Crystal record: Ta3MnRh4 (I4/mmm)

Ta3MnRh4 was built from VRh (P4/mmm) by replacing 75% of the V by Ta in an ordered pattern, then replacing V by Mn.

How was it computed?
Our DFT code relaxed the cell in r2SCAN, with our DFT code's soft PAW datasets, plane waves to 500 eV, Gaussian smearing of 0.1 eV. A copy was also relaxed with the hybrid HSE06 (our DFT code) and PBEsol (our DFT code).

Computing times, on virtual CPUs of a shared AMD EPYC server
Method | k-points | One run
r2SCAN (our DFT code) | 9×9×9 | 2.4 min on 1 CPU
PBEsol (our DFT code) | 9×9×9 | 76 s on 1 CPU
r2SCAN+SOC (VASP) | 9×9×9 | not given
r2SCAN+rVV10 (VASP) | 9×9×9 | not given
MS1 (VASP) | 9×9×9 | not given
HSE06 (our DFT code) | 7×7×7 | 1.8 min on 12 CPUs
HSE12s (our DFT code) | 7×7×7 | 90 s on 12 CPUs
One run is the wall time to compute the 8-atom cell from scratch, at fixed geometry with those k-points, plus any analysis of its bands, orbitals and charges, which differs between methods.

r2SCAN tends to overstate a metal's moments. The formation energy's elemental references include antiferromagnetic fcc Mn. HSE06 tends to make a metal's bands too wide and its moments too large, so a GGA is often nearer to measurement. Bulk Ta3MnRh4 was computed with parallel spins. At its relaxed geometry under PBEsol, the lower of two antiparallel starts ends about 40 meV per magnetic atom higher, and no other order was tried. That test may not hold for r2SCAN, which finds much larger moments.

Where are the atoms?
The crystal is tetragonal (I4/mmm). Its primitive cell in fractional coordinates:
a, b, c = 5.49, 5.49, 5.49 Å; α, β, γ = 117.09°, 95.12°, 117.09°
Ta 0 0 0
Ta 0 0.5 0.5
Ta 0.5 0 0.5
Mn 0.5 0.5 0
Rh 0.5 0 0
Rh 0.5 0.5 0.5
Rh 0 0 0.5
Rh 0 0.5 0

What is known of its stability?
At 0 K, r2SCAN finds no imaginary vibration at the zone centre.

What does the calculation predict?
Property | r2SCAN | HSE06 | PBEsol
Formation energy (eV/atom) | −0.481 | −0.587 | −0.414
Spin moment per atom (μB) | 0.44 | 0.53 | 0.30
Volume per atom (Å³) | 15.20 | 15.26 | 14.73
Bulk modulus (GPa) | n/a | n/a | 240

It has no band gap in r2SCAN, and the states at the Fermi level are mainly Ta d and Rh d. It has none in HSE06 or HSE12s either.